Relaxed structures: HfTi3O8

In HfTi3O8, every Ti atom was replaced by Zr, Sn or W. Each began in the structure of HfTi3O8, and the atoms and the lattice relaxed within its symmetry.

HfW3O8 (C222), relaxed in PBEsol (VASP):
{"group": "C222", "cell": {"a": 5.636, "b": 8.477, "c": 5.65}, "sites": [["Hf", "2a", 0, 0, 0], ["O", "4g", 0, 0.2522, 0], ["O", "4h", 0, 0.2497, 0.5], ["O", "8l", 0.2458, 0.4986, 0.7454], ["W", "2c", 0, 0.5, 0.5], ["W", "4k", 0.25, 0.25, 0.7462]]}
